Relaxed structures from a DFT study of O on F's site in CaF2 (Fm-3m)

They can include metastable forms and reference structures, such as a clean host or a free molecule. Learned potentials proposed many of the starting structures, and made any amorphous part.

A periodic cell (Ca20F39O, charge -1), relaxed in r2SCAN:
60
Lattice="-2.7192 5.4383 8.1575 8.1575 5.4383 2.7192 -8.1575 5.4383 -2.7192" pbc="T T T"
Ca -8.089 5.513 -2.658
O -6.798 6.803 -1.361
Ca -5.506 5.509 -0.068
Ca -2.741 2.738 0.001
Ca -2.696 8.176 -0.008
F -1.361 4.085 1.334
F -1.358 6.801 1.337
F -4.09 4.079 1.36
F 4.079 4.085 1.378
F 1.358 4.167 1.356
F -4.072 6.82 1.353
F 1.359 6.801 1.356
F 4.078 6.8 1.375
F 1.358 9.435 1.356
F -4.07 9.526 1.367
F -1.358 9.528 1.374
F -6.799 6.793 1.46
Ca 0.063 2.652 2.649
Ca -2.726 5.426 2.693
Ca 2.714 5.441 2.72
Ca -5.435 8.15 2.721
Ca -0.004 8.161 2.712
Ca -2.724 10.891 2.72
F -1.372 6.796 4.027
F -1.364 4.085 4.064
F 1.378 4.073 4.073
F -4.079 6.791 4.076
F 1.341 6.8 4.073
F 4.032 6.806 4.088
F 6.694 6.808 4.075
F -9.495 9.516 4.075
F -6.787 9.514 4.067
F -4.079 9.52 4.076
F -1.372 9.514 4.083
F 1.337 9.517 4.076
F -4.079 12.249 4.075
F -1.356 12.22 4.084
Ca -0.003 5.426 5.412
Ca -2.722 8.15 5.431
Ca 2.696 8.176 5.441
Ca -5.434 10.89 5.433
Ca -2.698 13.614 5.428
Ca 0.004 10.862 5.458
F -1.358 6.793 6.689
F -4.086 6.818 6.797
F 1.357 6.783 6.788
F -6.799 9.528 6.777
F -4.087 9.525 6.783
F -1.378 9.513 6.797
F 1.363 9.522 6.805
F 4.079 9.52 6.794
F -6.696 12.247 6.796
F -4.032 12.244 6.782
F -1.341 12.24 6.797
F 1.37 12.235 6.843
Ca -2.716 10.878 8.149
Ca -0.066 8.09 8.219
Ca 2.725 10.864 8.175
Ca 0.005 13.601 8.161
F 4.09 9.518 9.509

A periodic cell (Ca20F39O, charge +1), relaxed in r2SCAN:
60
Lattice="-2.7192 5.4383 8.1575 8.1575 5.4383 2.7192 -8.1575 5.4383 -2.7192" pbc="T T T"
O -6.799 6.799 -0.858
Ca -5.244 5.221 -0.055
Ca -2.704 2.663 -0.044
Ca -0.021 5.47 0.001
Ca -2.739 8.142 0.02
Ca -0.05 10.796 0.033
F -6.796 6.802 0.65
F 1.317 4.099 1.349
F -1.447 4.171 1.309
F 1.41 9.482 1.33
F -4.026 4.001 1.381
F 4.086 4.077 1.393
F -4.183 6.768 1.371
F -1.397 6.828 1.415
F 1.348 6.805 1.361
F -4.068 9.533 1.366
F -1.362 9.508 1.388
Ca -0.202 2.939 2.682
Ca 2.699 5.438 2.716
Ca -2.771 5.495 2.75
Ca 0.012 8.157 2.742
Ca -5.37 8.251 2.745
Ca -2.69 10.903 2.716
F 4.077 6.777 4.041
F 1.316 4.024 4.098
F -1.433 4.17 4.109
F -4.093 6.846 4.104
F 1.357 6.792 4.093
F 6.801 6.836 4.062
F -9.526 9.506 4.072
F -6.775 9.534 4.083
F -4.035 9.543 4.092
F -1.367 9.514 4.084
F 1.391 9.584 4.089
F -4.039 12.25 4.063
F -1.273 12.284 4.086
F -1.353 6.824 4.189
Ca 2.725 8.148 5.443
Ca -5.394 10.888 5.425
Ca -2.726 13.601 5.445
Ca 0.002 5.456 5.498
Ca -2.714 8.15 5.494
Ca -0.068 10.802 5.456
F 1.354 12.244 6.513
F -6.718 9.421 6.724
F -4.062 6.749 6.793
F 1.374 6.822 6.812
F -4.058 9.511 6.799
F -1.352 9.487 6.822
F 1.342 9.524 6.819
F 4.055 9.527 6.799
F -6.775 12.18 6.794
F -4.081 12.247 6.81
F -1.37 12.204 6.79
F -1.344 6.777 7.102
Ca 2.721 10.868 8.131
Ca 0.002 13.557 8.089
Ca 0.058 8.199 8.216
F 1.345 12.199 9.418
F 4.057 9.498 9.526

A periodic cell (Ca20F39O, charge +1, atomic moments summing to 1.7 μB), relaxed in r2SCAN:
60
Lattice="-2.7192 5.4383 8.1575 8.1575 5.4383 2.7192 -8.1575 5.4383 -2.7192" pbc="T T T"
O -6.792 6.801 -1.362
F -4.361 6.8 -1.359
Ca -2.658 2.692 -0.016
Ca -0.021 5.464 -0.002
Ca -2.781 8.133 0.011
Ca -5.363 5.269 0.069
F -6.801 6.803 1.076
F -1.395 9.488 1.348
F -4.029 4.016 1.387
F -1.379 4.105 1.36
F 1.357 4.103 1.356
F -4.096 6.753 1.366
F -1.374 6.805 1.396
F 1.359 6.8 1.357
F -4.091 9.515 1.355
F 1.36 9.498 1.355
Ca -2.725 5.462 2.749
Ca 2.737 5.466 2.715
Ca 0.001 8.136 2.734
Ca -5.432 8.173 2.691
Ca -2.696 10.868 2.722
Ca -0.072 2.893 2.792
F -1.39 4.146 4.127
F 1.351 4.116 4.112
F -4.079 6.827 4.075
F 1.399 6.796 4.089
F 4.191 6.779 4.057
F 7.078 6.799 4.073
F -9.521 9.494 4.056
F -6.799 9.526 4.088
F -4.079 9.52 4.076
F -1.359 9.527 4.062
F 1.363 9.495 4.095
F -4.08 12.211 4.076
F -1.37 12.287 4.057
F -1.341 6.822 4.187
Ca 2.753 8.138 5.441
Ca -5.462 10.867 5.431
Ca -0.014 10.91 5.373
Ca -2.755 13.576 5.429
Ca 0.013 5.471 5.498
Ca -2.724 8.172 5.458
F 1.389 9.585 6.742
F 1.342 12.261 6.681
F -4.061 6.753 6.785
F 1.37 6.849 6.814
F -6.761 9.486 6.804
F -4.066 9.513 6.795
F 4.078 9.52 6.795
F -1.351 9.555 6.757
F -4.192 12.219 6.813
F -1.401 12.234 6.781
F -1.356 6.803 7.072
Ca 0.07 8.334 8.078
Ca 2.724 10.902 8.119
Ca -0.001 13.573 8.135
Ca -2.794 16.147 8.082
F 1.378 9.546 9.51
F 4.027 9.456 9.484
F 1.373 12.243 9.473

A periodic cell (Ca20F39O, charge +3), relaxed in r2SCAN:
60
Lattice="-2.7192 5.4383 8.1575 8.1575 5.4383 2.7192 -8.1575 5.4383 -2.7192" pbc="T T T"
O -6.805 6.801 -1.348
F -5.034 6.827 -1.323
Ca -2.673 2.728 -0.121
Ca -0.075 5.493 0
Ca -5.359 5.06 0.099
Ca -2.763 8.164 0.111
F -6.831 6.783 0.442
F -0.437 1.359 1.345
F -1.429 4.086 1.312
F -4.19 6.7 1.3
F -4.015 3.923 1.409
F 1.359 4.145 1.352
F 4.151 4.089 1.394
F 1.36 6.799 1.357
F -4.088 9.521 1.382
F -1.406 9.521 1.395
F 1.357 9.456 1.356
F -1.399 6.813 1.481
Ca -2.777 5.456 2.738
Ca 2.797 5.492 2.708
Ca -5.378 8.206 2.721
Ca -0.1 3.099 2.796
Ca 0.007 8.105 2.793
Ca -2.725 10.835 2.773
F 4.389 6.741 3.993
F -9.477 9.52 4.004
F -1.31 12.341 3.967
F 1.4 4.071 4.117
F -1.412 4.239 4.135
F -4.075 6.834 4.07
F 1.489 6.783 4.117
F -6.768 9.515 4.083
F -4.078 9.521 4.069
F -1.386 9.521 4.062
F 1.319 9.508 4.148
F -4.08 12.207 4.073
F -1.276 6.862 4.39
Ca -2.78 8.212 5.419
Ca -5.425 10.829 5.371
Ca -0.114 10.879 5.386
Ca -2.746 13.584 5.377
Ca 0.12 5.432 5.476
Ca 2.747 8.143 5.493
F 1.285 12.297 6.491
F -1.397 9.512 6.744
F 1.415 9.676 6.726
F -3.962 6.703 6.844
F -6.752 9.536 6.756
F -4.067 9.521 6.763
F 4.079 9.521 6.793
F -1.484 12.227 6.754
F 1.302 6.898 6.912
F -4.389 12.18 6.871
F -1.341 6.796 7.758
Ca 0.101 8.546 8.066
Ca 2.777 10.9 8.122
Ca -0.007 13.548 8.08
Ca -2.808 15.937 8.055
F 1.403 12.257 9.387
F 4.013 9.364 9.457

A periodic cell (Ca20F39O, atomic moments summing to 0.8 μB), relaxed in r2SCAN:
60
Lattice="-2.7192 5.4383 8.1575 8.1575 5.4383 2.7192 -8.1575 5.4383 -2.7192" pbc="T T T"
O -6.798 6.8 -1.364
F -4.199 6.8 -1.364
F -4.073 4.076 -1.348
Ca -2.692 2.718 0.001
Ca -5.457 5.404 0.037
Ca -0.016 5.452 -0.004
Ca -2.746 8.158 -0.009
F -1.37 6.802 1.344
F -1.366 9.514 1.342
F -4.075 4.064 1.367
F -1.358 4.083 1.364
F 1.358 4.133 1.356
F -6.798 6.804 1.412
F -4.081 6.794 1.36
F 1.359 6.8 1.357
F 4.089 6.802 1.367
F -4.077 9.52 1.359
F 1.359 9.474 1.356
Ca -2.722 5.438 2.715
Ca 2.735 5.453 2.715
Ca -5.431 8.162 2.73
Ca -0.008 8.152 2.709
Ca -2.697 10.88 2.712
Ca 0.025 2.759 2.753
F -1.36 4.094 4.084
F 1.38 4.095 4.086
F -4.079 6.797 4.077
F -1.356 6.802 4.053
F 1.381 6.804 4.072
F 4.128 6.801 4.081
F 6.918 6.801 4.076
F -9.501 9.509 4.066
F -6.8 9.522 4.08
F -4.08 9.53 4.076
F -1.359 9.524 4.07
F 1.343 9.508 4.085
F -4.08 12.232 4.075
F -1.361 12.248 4.075
Ca 0.007 5.449 5.427
Ca -2.726 8.162 5.42
Ca 2.724 8.157 5.441
Ca -5.461 10.879 5.44
Ca -0.007 10.887 5.441
Ca -2.725 13.595 5.429
F -1.359 6.803 6.738
F -4.075 6.793 6.791
F 1.361 6.807 6.794
F -4.08 9.519 6.792
F -1.38 9.532 6.784
F 1.359 9.531 6.785
F 4.079 9.517 6.795
F -4.129 12.238 6.789
F -1.381 12.241 6.796
F 1.356 12.239 6.817
Ca -0.023 8.198 8.117
Ca -2.702 16.28 8.116
Ca 2.72 10.875 8.156
Ca 0.006 13.589 8.162
F 1.357 9.522 9.506
F 4.076 9.502 9.503

A periodic cell (Ca20F39O, charge +2, atomic moments summing to 0.9 μB), relaxed in r2SCAN:
60
Lattice="-2.7192 5.4383 8.1575 8.1575 5.4383 2.7192 -8.1575 5.4383 -2.7192" pbc="T T T"
F -4.302 6.794 -1.353
O -6.776 6.782 -1.34
Ca -2.634 2.663 -0.059
Ca -5.282 5.158 0.01
Ca -0.034 5.472 -0.002
Ca -2.804 8.095 0.048
Ca -0.177 10.582 -0.008
F -6.807 6.782 0.441
F -1.424 4.14 1.304
F -4.002 3.973 1.383
F 1.362 4.112 1.35
F 4.154 4.157 1.407
F -4.201 6.726 1.374
F 1.362 6.805 1.354
F -1.437 9.428 1.408
F -4.085 9.533 1.365
F 1.352 9.467 1.356
F -1.392 6.796 1.459
Ca -0.167 2.964 2.708
Ca 2.753 5.477 2.71
Ca -5.383 8.239 2.719
Ca -2.696 10.913 2.717
Ca -2.77 5.472 2.75
Ca 0.002 8.124 2.781
F 4.179 6.787 4.031
F -9.534 9.569 4.045
F 1.341 4.019 4.081
F -1.413 4.177 4.1
F 1.408 6.774 4.084
F 7.007 6.778 4.063
F -4.08 6.872 4.068
F -6.78 9.539 4.08
F -1.382 9.543 4.061
F 1.371 9.548 4.107
F -4.087 9.587 4.068
F -4.087 12.244 4.074
F -1.289 12.311 4.07
F -1.33 6.842 4.351
Ca 0.075 5.396 5.433
Ca 2.743 8.145 5.441
Ca -2.785 8.25 5.405
Ca -0.071 10.846 5.418
Ca -5.472 10.912 5.428
Ca -2.746 13.582 5.425
F 1.325 12.284 6.524
F -6.732 9.443 6.746
F -3.926 6.728 6.774
F 1.262 6.878 6.797
F -1.335 9.441 6.774
F -4.075 9.533 6.776
F 4.081 9.529 6.794
F 1.421 9.63 6.76
F -4.186 12.22 6.835
F -1.411 12.213 6.782
F -1.341 6.776 7.84
Ca 2.78 10.92 8.113
Ca -0.002 13.568 8.089
Ca 0.185 8.431 8.158
F 1.404 12.245 9.406
F 3.999 9.409 9.482

A periodic cell (Ca20F39O, charge +3), relaxed in r2SCAN:
60
Lattice="-2.7192 5.4383 8.1575 8.1575 5.4383 2.7192 -8.1575 5.4383 -2.7192" pbc="T T T"
O -6.887 6.805 -1.348
F -5.319 6.801 -1.336
Ca -2.601 2.686 -0.066
Ca -0.05 5.511 0.007
Ca -2.701 8.185 0.136
Ca -5.327 5.006 0.154
F -6.939 6.642 0.429
F -4.189 6.712 1.237
F -0.821 1.376 1.341
F -1.407 4.146 1.316
F 1.376 4.129 1.344
F 4.162 4.037 1.395
F 1.387 6.807 1.379
F -4.046 9.541 1.379
F -1.358 9.49 1.426
F 1.392 9.481 1.378
F -3.968 3.915 1.455
F -1.378 6.819 1.494
Ca 2.803 5.479 2.717
Ca -5.338 8.226 2.721
Ca -2.645 10.892 2.747
Ca -0.124 3.047 2.761
Ca -2.744 5.461 2.753
Ca 0.029 8.102 2.81
F -4.048 6.846 4.042
F 4.313 6.759 4.022
F -4.019 9.539 4.047
F -1.298 12.364 4.044
F 1.405 4.013 4.095
F -1.387 4.224 4.142
F -6.731 9.52 4.09
F -1.342 9.54 4.065
F -9.463 9.58 4.055
F -4.037 12.213 4.097
F 1.493 6.753 4.151
F 1.35 9.465 4.183
F -1.258 6.855 4.398
Ca -2.748 8.225 5.411
Ca -5.351 10.802 5.371
Ca -0.076 10.907 5.383
Ca -2.725 13.612 5.424
Ca 0.136 5.406 5.469
Ca 2.782 8.113 5.514
F 1.325 12.312 6.508
F -1.373 9.565 6.728
F 1.452 9.689 6.719
F -3.947 6.711 6.781
F -4.031 9.511 6.779
F 4.102 9.525 6.818
F -6.704 9.56 6.787
F -1.442 12.262 6.79
F -4.365 12.192 6.875
F 1.302 6.882 6.987
F -1.475 6.955 7.767
Ca 0.111 8.586 8.027
Ca 2.799 10.915 8.119
Ca 0.025 13.569 8.104
Ca -2.817 16.006 8.111
F 1.425 12.25 9.412
F 4.032 9.4 9.495

A periodic cell (Ca20F39O, charge +3), relaxed in r2SCAN:
60
Lattice="-2.7192 5.4383 8.1575 8.1575 5.4383 2.7192 -8.1575 5.4383 -2.7192" pbc="T T T"
F -5.338 6.616 -1.476
O -6.941 6.756 -1.384
Ca -2.575 2.654 -0.067
Ca -0.038 5.504 0.013
Ca -5.226 4.952 0.135
F -7.04 6.512 0.081
Ca -2.669 8.211 0.119
F -4.246 6.721 1.219
F -0.759 1.465 1.258
F -1.404 4.175 1.329
F 4.13 3.958 1.381
F 1.38 4.078 1.362
F 1.397 6.783 1.389
F -4.018 9.519 1.403
F 1.448 9.488 1.365
F -1.287 9.559 1.38
F -3.92 3.882 1.473
F -1.384 6.852 1.466
Ca 2.815 5.442 2.729
Ca -0.138 3.118 2.781
Ca -2.726 5.486 2.771
Ca 0.061 8.116 2.783
Ca -5.302 8.236 2.783
Ca -2.609 10.841 2.764
F 4.355 6.725 4.036
F -9.424 9.471 4.04
F -1.172 12.335 4.025
F 1.412 3.975 4.132
F -4.041 6.817 4.071
F -6.708 9.52 4.101
F -3.943 9.491 4.088
F -1.294 9.506 4.087
F -3.953 12.18 4.093
F -1.397 4.226 4.17
F -1.246 6.819 4.247
F 1.507 6.757 4.163
F 1.396 9.535 4.166
Ca -5.283 10.767 5.374
Ca -2.699 13.587 5.42
Ca 0.103 5.464 5.544
Ca -2.666 8.123 5.481
Ca 2.821 8.086 5.528
Ca -0.078 10.853 5.458
F 1.36 12.271 6.514
F 1.429 9.613 6.729
F -4.012 6.676 6.78
F -6.641 9.5 6.777
F -3.988 9.469 6.8
F 4.113 9.508 6.814
F -1.381 9.582 6.773
F -1.426 12.237 6.791
F -4.34 12.181 6.874
F 1.436 6.854 7.006
F -1.342 6.835 7.178
Ca 0.059 8.457 8.001
Ca -2.725 16.054 8.006
Ca 2.773 10.862 8.117
Ca 0.053 13.538 8.104
F 1.412 12.201 9.43
F 4.065 9.393 9.481

A periodic cell (Ca20F39O, charge +2, atomic moments summing to 0.9 μB), relaxed in r2SCAN:
60
Lattice="-2.7192 5.4383 8.1575 8.1575 5.4383 2.7192 -8.1575 5.4383 -2.7192" pbc="T T T"
O -6.755 6.833 -1.556
F -5.334 6.675 -1.514
F -4.032 4.183 -1.341
Ca -2.642 2.694 -0.038
Ca -0.064 5.507 -0.02
Ca -2.677 8.221 0.066
Ca -5.419 5.104 0.218
F -6.809 6.761 1.04
F -4.084 6.725 1.14
F -1.068 1.395 1.295
F -1.378 4.128 1.325
F 1.353 4.122 1.291
F -4.074 9.52 1.327
F -4.012 3.952 1.444
F -1.369 6.835 1.41
F 1.368 6.821 1.355
F -1.347 9.525 1.352
F 1.365 9.539 1.378
Ca -5.438 8.145 2.613
Ca -2.709 5.452 2.72
Ca 2.743 5.462 2.694
Ca 0.006 8.117 2.748
Ca -2.671 10.893 2.682
Ca -0.076 2.903 2.752
F -4.087 6.814 3.967
F 4.191 6.771 4.028
F -6.77 9.518 4.046
F -4.053 9.482 3.991
F -1.357 9.543 4.022
F -1.373 12.326 4.018
F 1.361 4.092 4.061
F -1.374 4.157 4.107
F 1.424 6.76 4.135
F -9.502 9.542 4.052
F -4.044 12.185 4.07
F -1.326 6.813 4.203
F 1.315 9.407 4.161
Ca -5.363 10.771 5.332
Ca -0.041 10.976 5.324
Ca -2.737 8.173 5.38
Ca -2.751 13.61 5.406
Ca 0.047 5.453 5.479
Ca 2.764 8.087 5.491
F -4.051 6.758 6.725
F -1.415 9.652 6.658
F 1.411 9.669 6.677
F 1.32 12.295 6.658
F -4.053 9.494 6.752
F 4.081 9.52 6.796
F -4.349 12.207 6.804
F -1.446 12.289 6.779
F 1.368 6.878 6.986
F -1.37 6.881 7.052
Ca 0.014 8.537 7.91
Ca 2.737 10.92 8.086
Ca 0.002 13.604 8.125
Ca -2.801 16.161 8.052
F 1.379 9.411 9.475
F 4.039 9.469 9.472
F 1.378 12.246 9.45

A periodic cell (Ca20F39O, charge +2, atomic moments summing to 0.9 μB), relaxed in r2SCAN:
60
Lattice="-2.7192 5.4383 8.1575 8.1575 5.4383 2.7192 -8.1575 5.4383 -2.7192" pbc="T T T"
F -4.351 6.751 -1.332
O -6.817 6.796 -0.908
Ca -2.639 2.641 -0.046
Ca -5.21 5.087 0.001
Ca -0.052 5.488 0.004
Ca -2.79 8.143 0.031
F -6.803 6.8 0.509
F -1.461 4.188 1.318
F 1.409 9.516 1.331
F -1.046 1.391 1.368
F -3.988 3.94 1.404
F 1.321 4.07 1.364
F 4.076 4.076 1.374
F -4.279 6.736 1.378
F -1.436 6.841 1.423
F 1.34 6.801 1.364
F -4.072 9.524 1.385
F -1.367 9.512 1.358
Ca 2.732 5.449 2.719
Ca 0.004 8.151 2.742
Ca -2.649 10.888 2.732
Ca -0.23 3.08 2.754
Ca -2.802 5.519 2.763
Ca -5.359 8.276 2.796
F 4.213 6.749 4.036
F -9.513 9.473 4.05
F 1.324 4.01 4.122
F -1.472 4.227 4.149
F 1.406 6.795 4.095
F -4.096 6.859 4.12
F -6.781 9.55 4.104
F -1.354 9.522 4.083
F -4.021 9.559 4.112
F 1.385 9.605 4.091
F -4.014 12.227 4.063
F -1.204 12.325 4.072
F -1.33 6.841 4.193
Ca -5.411 10.88 5.427
Ca -2.751 13.581 5.436
Ca 0.015 5.479 5.518
Ca 2.755 8.127 5.456
Ca -2.709 8.151 5.496
Ca -0.093 10.816 5.472
F 1.328 12.268 6.508
F -6.684 9.396 6.738
F -4.054 6.719 6.795
F 1.396 6.844 6.835
F -4.05 9.504 6.804
F -1.372 9.508 6.822
F 4.048 9.526 6.796
F 1.356 9.558 6.772
F -4.205 12.233 6.827
F -1.425 12.205 6.789
F -1.333 6.769 7.108
Ca 0.071 8.28 8.112
Ca 2.716 10.87 8.121
Ca -0.001 13.542 8.084
Ca -2.778 16.141 8.073
F 1.349 12.202 9.422
F 4.024 9.45 9.493

A periodic cell (Ca20F39O, charge +1, atomic moments summing to 1.7 μB), relaxed in r2SCAN:
60
Lattice="-2.7192 5.4383 8.1575 8.1575 5.4383 2.7192 -8.1575 5.4383 -2.7192" pbc="T T T"
F -4.026 4.042 -1.311
O -6.972 6.791 -1.343
F -4.294 6.791 -1.319
Ca -2.643 2.693 0.015
Ca 0.006 5.446 0.042
Ca -5.35 5.289 0.097
Ca -2.76 8.114 0.051
F -6.787 6.796 1.133
F -4.016 4.017 1.419
F -1.363 4.09 1.41
F 1.386 4.088 1.411
F 4.114 4.095 1.396
F -4.081 6.75 1.413
F -1.348 6.794 1.436
F 1.378 6.794 1.397
F -4.071 9.505 1.399
F -1.376 9.476 1.388
F 1.384 9.496 1.393
Ca -5.41 8.165 2.743
Ca -2.707 5.462 2.789
Ca 2.764 5.458 2.76
Ca 0.021 8.133 2.781
Ca -2.681 10.845 2.773
Ca -0.049 2.899 2.857
F -4.058 6.815 4.124
F 1.427 6.792 4.125
F 4.231 6.773 4.102
F 7.115 6.789 4.113
F -9.499 9.477 4.09
F -6.78 9.516 4.131
F -4.059 9.509 4.123
F -1.342 9.514 4.11
F 1.386 9.495 4.132
F -4.068 12.199 4.114
F -1.353 12.274 4.094
F -1.38 4.145 4.175
F 1.376 4.112 4.164
F -1.319 6.815 4.226
Ca 0.003 10.891 5.416
Ca 0.036 5.463 5.533
Ca 2.768 8.131 5.478
Ca -2.702 8.158 5.508
Ca -5.446 10.86 5.476
Ca -2.732 13.553 5.465
F 1.365 12.243 6.728
F -4.05 6.735 6.831
F -4.045 9.503 6.838
F -1.327 9.538 6.81
F 4.098 9.507 6.827
F 1.404 9.563 6.792
F -1.372 12.22 6.825
F 1.382 6.837 6.851
F -4.153 12.201 6.855
F -1.349 6.792 7.101
Ca 0.086 8.3 8.133
Ca -2.784 16.109 8.101
Ca 2.741 10.887 8.162
Ca 0.023 13.568 8.175
F 4.037 9.426 9.507
F 1.389 12.235 9.515

A periodic cell (Ca20F39O, charge +1, atomic moments summing to 1.7 μB), relaxed in r2SCAN:
60
Lattice="-2.7192 5.4383 8.1575 8.1575 5.4383 2.7192 -8.1575 5.4383 -2.7192" pbc="T T T"
O -6.617 6.807 -1.481
F -4.357 6.806 -1.361
F -4.038 4.061 -1.34
Ca -2.647 2.7 -0.002
Ca -0.013 5.47 0.009
Ca -2.755 8.153 0.028
Ca -5.362 5.273 0.092
F -6.786 6.807 1.125
F -4.016 4.025 1.402
F -1.361 4.107 1.37
F 1.366 4.094 1.362
F -4.078 6.762 1.363
F -1.359 6.811 1.409
F 1.371 6.802 1.367
F -4.084 9.521 1.364
F -1.388 9.494 1.365
F 1.356 9.511 1.379
Ca 2.744 5.469 2.725
Ca 0.007 8.143 2.747
Ca -5.43 8.174 2.698
Ca -2.687 10.883 2.727
Ca -0.057 2.868 2.794
Ca -2.706 5.465 2.76
F -1.364 4.143 4.127
F 1.361 4.115 4.112
F -4.065 6.839 4.073
F 1.403 6.8 4.097
F 4.183 6.788 4.068
F 7.048 6.804 4.081
F -9.513 9.512 4.072
F -6.79 9.535 4.096
F -4.074 9.531 4.081
F -1.348 9.54 4.069
F 1.369 9.494 4.108
F -4.067 12.221 4.09
F -1.361 12.291 4.069
F -1.331 6.828 4.211
Ca 2.767 8.143 5.45
Ca -5.454 10.872 5.435
Ca 0 10.931 5.382
Ca -2.735 13.588 5.443
Ca 0.029 5.467 5.502
Ca -2.72 8.195 5.454
F 1.422 9.617 6.739
F 1.349 12.278 6.716
F -4.034 6.774 6.79
F 1.381 6.865 6.821
F -4.059 9.526 6.802
F 4.098 9.527 6.811
F -1.341 9.568 6.758
F -4.191 12.23 6.822
F -1.393 12.245 6.798
F -1.329 6.804 7.1
Ca 0.1 8.382 8.06
Ca 2.751 10.923 8.133
Ca -2.793 16.16 8.107
Ca 0.002 13.592 8.153
F 4.043 9.47 9.497
F 1.396 9.557 9.517
F 1.387 12.253 9.49

A periodic cell (Ca20F39O, charge +1, atomic moments summing to 1.7 μB), relaxed in r2SCAN:
60
Lattice="-2.7192 5.4383 8.1575 8.1575 5.4383 2.7192 -8.1575 5.4383 -2.7192" pbc="T T T"
O -6.522 6.808 -1.393
F -4.374 6.807 -1.385
Ca -2.676 2.692 -0.038
Ca -2.787 8.155 -0.009
Ca -5.38 5.25 0.08
F -6.811 6.808 1.091
F -1.392 4.112 1.331
F 1.328 4.086 1.314
F -4.102 6.753 1.331
F 1.341 6.806 1.331
F -4.111 9.517 1.326
F -1.407 9.5 1.318
F 1.332 9.527 1.338
F -4.034 4.004 1.383
F -1.387 6.815 1.363
Ca -0.088 2.863 2.749
Ca -2.733 5.465 2.725
Ca 2.711 5.457 2.681
Ca -0.019 8.144 2.707
Ca -5.458 8.168 2.655
Ca -2.71 10.882 2.684
F -4.1 6.83 4.04
F 4.146 6.778 4.028
F 7.004 6.804 4.042
F -9.542 9.509 4.038
F -4.096 9.52 4.04
F -1.376 9.536 4.028
F -1.389 12.291 4.033
F -1.398 4.136 4.091
F 1.328 4.113 4.073
F -1.361 6.824 4.145
F 1.374 6.795 4.062
F -6.815 9.532 4.057
F 1.341 9.485 4.079
F -4.087 12.215 4.051
Ca -0.032 10.929 5.344
Ca 2.737 8.13 5.422
Ca -2.739 8.175 5.419
Ca -5.467 10.86 5.391
Ca -2.769 13.59 5.412
Ca -0.01 5.472 5.466
F -1.375 9.574 6.712
F 1.386 9.609 6.699
F 1.319 12.273 6.672
F -4.077 6.772 6.751
F 1.358 6.853 6.794
F -6.781 9.5 6.783
F -4.083 9.518 6.763
F 4.064 9.525 6.778
F -4.227 12.229 6.784
F -1.424 12.246 6.759
F -1.362 6.811 7.006
Ca 0.051 8.366 8.009
Ca -2.761 10.91 8.125
Ca 2.708 10.914 8.099
Ca -0.025 13.589 8.112
Ca -2.803 16.195 8.062
F 1.358 9.544 9.472
F 4.018 9.48 9.471
F 1.351 12.251 9.453

A periodic cell (Ca39F77O, charge -1), relaxed in r2SCAN:
117
Lattice="-8.1575 5.4383 8.1575 -8.1575 -8.1575 5.4383 8.1575 5.4383 8.1575" pbc="T T T"
F -1.361 -1.362 1.381
Ca -2.723 -0.002 2.722
F -4.084 -4.088 4.086
F -4.089 -1.358 4.089
F -1.374 -1.38 4.091
F -1.362 1.336 4.081
F -4.085 1.361 4.076
F 1.362 1.356 4.188
Ca -2.739 -2.738 5.441
Ca -5.439 0.007 5.441
Ca -0.001 -0.003 5.439
Ca -2.698 2.716 5.417
Ca 2.723 2.717 5.443
Ca -8.077 -8.074 5.519
Ca -5.516 -5.519 5.519
O -6.798 -6.797 6.797
F -4.077 -4.078 6.823
F -6.797 -3.968 6.799
F -4.079 -1.354 6.8
F -1.365 -1.366 6.802
F -6.8 -1.314 6.801
F -6.799 1.374 6.796
F -4.072 1.357 6.791
F -1.357 1.357 6.801
F 1.364 1.357 6.843
F -6.776 4.084 6.795
F -4.058 4.063 6.777
F -1.348 4.069 6.797
F 1.363 4.075 6.807
F 4.08 4.082 6.814
Ca -8.077 -5.521 8.076
Ca -5.435 -2.719 8.159
Ca -8.163 0 8.158
Ca -2.718 0.001 8.157
Ca -5.435 2.719 8.156
Ca 0.002 2.715 8.164
Ca -2.714 5.436 8.154
Ca 2.718 5.433 8.164
F -9.508 -4.089 9.503
F -6.776 -4.083 9.521
F -4.061 -4.064 9.536
F -9.518 -1.363 9.519
F -6.798 -1.373 9.517
F -4.072 -1.355 9.524
F -1.359 -1.357 9.513
F -9.523 1.35 9.521
F -6.8 1.313 9.517
F -4.08 1.357 9.512
F -1.366 1.365 9.515
F 1.364 1.359 9.528
F -6.798 3.966 9.514
F -4.077 4.08 9.495
F -1.353 4.078 9.518
F 1.359 4.074 9.529
F 4.069 4.072 9.528
Ca -5.52 5.52 10.793
Ca -8.158 -2.744 10.857
Ca -2.699 -2.717 10.898
Ca -10.892 -0.007 10.893
Ca -5.439 -0.006 10.874
Ca -0.002 0.001 10.878
Ca -8.16 2.712 10.875
Ca -2.74 2.739 10.875
Ca 2.721 2.7 10.901
Ca 0 5.442 10.882
F -12.233 -1.383 12.234
F -9.506 -1.37 12.228
F -6.8 -1.37 12.235
F -4.086 -1.363 12.238
F -1.362 -1.336 12.238
F -9.52 1.347 12.243
F -6.799 1.35 12.235
F -4.089 1.357 12.229
F -1.376 1.379 12.223
F 1.338 1.364 12.241
F -6.819 4.074 12.233
F -4.087 4.09 12.228
F -1.363 4.091 12.234
F 1.359 4.09 12.237
F -4.075 6.819 12.238
F -1.349 6.808 12.242
F 1.357 6.809 12.241
Ca -8.157 -0.005 13.592
Ca -2.725 0.003 13.595
Ca -5.435 2.738 13.573
Ca -0.001 2.726 13.597
Ca -2.735 5.445 13.581
Ca -0.002 8.182 13.615
F -6.796 1.363 14.946
F -4.087 1.368 14.946
F -1.363 1.364 14.935
F -6.795 4.076 14.942
F -12.124 -1.359 14.954
F -9.477 -1.36 14.957
F -6.8 -1.359 14.956
F -4.124 -1.359 14.958
F -1.473 -1.358 14.956
F -9.509 1.358 14.953
F -4.076 4.079 14.954
F -1.363 4.088 14.95
F -4.071 6.801 14.964
F -1.362 6.801 14.957
F -1.352 9.526 14.965
Ca -10.871 0.003 16.318
Ca -5.44 0.006 16.311
Ca -8.157 2.723 16.309
Ca -2.702 2.704 16.309
Ca -5.431 5.437 16.315
Ca -2.703 8.173 16.322
F -6.796 4.081 17.63
F -9.507 1.369 17.676
F -6.796 1.362 17.664
F -4.077 1.356 17.664
F -4.071 4.073 17.664
F -4.076 6.798 17.677
Ca -5.434 2.719 19.027
F -6.794 4.081 20.282
